Relaxed structures: CeOS

In CeOS, every S atom was replaced by Se or Te. Each began in the structure of CeOS, and the atoms and the lattice relaxed within its symmetry.

CeOS (F-43m), unstable to distortion according to a learned potential, relaxed in LDA (VASP):
{"group": "F-43m", "cell": {"a": 5.973}, "sites": [["Ce", "4a", 0, 0, 0], ["O", "4c", 0.25, 0.25, 0.25], ["S", "4d", 0.25, 0.25, 0.75]]}

CeOS (F-43m), unstable to distortion according to a learned potential, relaxed in PBE+D3(BJ) (GPAW):
{"group": "F-43m", "cell": {"a": 6.057}, "sites": [["Ce", "4a", 0, 0, 0], ["O", "4c", 0.25, 0.25, 0.25], ["S", "4d", 0.25, 0.25, 0.75]]}

CeOS (F-43m), unstable to distortion according to a learned potential, relaxed in r2SCAN (VASP):
{"group": "F-43m", "cell": {"a": 6.078}, "sites": [["Ce", "4a", 0, 0, 0], ["O", "4c", 0.25, 0.25, 0.25], ["S", "4d", 0.25, 0.25, 0.75]]}

CeOS (F-43m), unstable to distortion according to a learned potential, relaxed in PBE (CP2K):
{"group": "F-43m", "cell": {"a": 6.144}, "sites": [["Ce", "4a", 0, 0, 0], ["O", "4c", 0.25, 0.25, 0.25], ["S", "4d", 0.25, 0.25, 0.75]]}

CeOSe (F-43m), unstable to distortion according to a learned potential, relaxed in LDA (VASP):
{"group": "F-43m", "cell": {"a": 6.179}, "sites": [["Ce", "4a", 0, 0, 0], ["O", "4c", 0.25, 0.25, 0.25], ["Se", "4d", 0.25, 0.25, 0.75]]}

CeOSe (F-43m), unstable to distortion according to a learned potential, relaxed in PBE+D3(BJ) (GPAW):
{"group": "F-43m", "cell": {"a": 6.269}, "sites": [["Ce", "4a", 0, 0, 0], ["O", "4c", 0.25, 0.25, 0.25], ["Se", "4d", 0.25, 0.25, 0.75]]}

CeOSe (F-43m), unstable to distortion according to a learned potential, relaxed in r2SCAN (VASP):
{"group": "F-43m", "cell": {"a": 6.29}, "sites": [["Ce", "4a", 0, 0, 0], ["O", "4c", 0.25, 0.25, 0.25], ["Se", "4d", 0.25, 0.25, 0.75]]}

CeOSe (F-43m), unstable to distortion according to a learned potential, relaxed in PBE (CP2K):
{"group": "F-43m", "cell": {"a": 6.422}, "sites": [["Ce", "4a", 0, 0, 0], ["O", "4c", 0.25, 0.25, 0.25], ["Se", "4d", 0.25, 0.25, 0.75]]}

CeOTe (F-43m), unstable to distortion according to a learned potential, relaxed in LDA (VASP):
{"group": "F-43m", "cell": {"a": 6.572}, "sites": [["Ce", "4a", 0, 0, 0], ["O", "4c", 0.25, 0.25, 0.25], ["Te", "4d", 0.25, 0.25, 0.75]]}

CeOTe (F-43m), unstable to distortion according to a learned potential, relaxed in PBE+D3(BJ) (GPAW):
{"group": "F-43m", "cell": {"a": 6.677}, "sites": [["Ce", "4a", 0, 0, 0], ["O", "4c", 0.25, 0.25, 0.25], ["Te", "4d", 0.25, 0.25, 0.75]]}

CeOTe (F-43m), unstable to distortion according to a learned potential, relaxed in r2SCAN (VASP):
{"group": "F-43m", "cell": {"a": 6.704}, "sites": [["Ce", "4a", 0, 0, 0], ["O", "4c", 0.25, 0.25, 0.25], ["Te", "4d", 0.25, 0.25, 0.75]]}

CeOSe (F-43m), held on the lattice of CeOS, relaxed in LDA (VASP):
{"group": "F-43m", "cell": {"a": 5.973}, "sites": [["Ce", "4a", 0, 0, 0], ["O", "4c", 0.25, 0.25, 0.25], ["Se", "4d", 0.25, 0.25, 0.75]]}

CeOSe (F-43m), held on the lattice of CeOS, relaxed in PBE+D3(BJ) (GPAW):
{"group": "F-43m", "cell": {"a": 6.057}, "sites": [["Ce", "4a", 0, 0, 0], ["O", "4c", 0.25, 0.25, 0.25], ["Se", "4d", 0.25, 0.25, 0.75]]}

CeOSe (F-43m), held on the lattice of CeOS, relaxed in r2SCAN (VASP):
{"group": "F-43m", "cell": {"a": 6.078}, "sites": [["Ce", "4a", 0, 0, 0], ["O", "4c", 0.25, 0.25, 0.25], ["Se", "4d", 0.25, 0.25, 0.75]]}
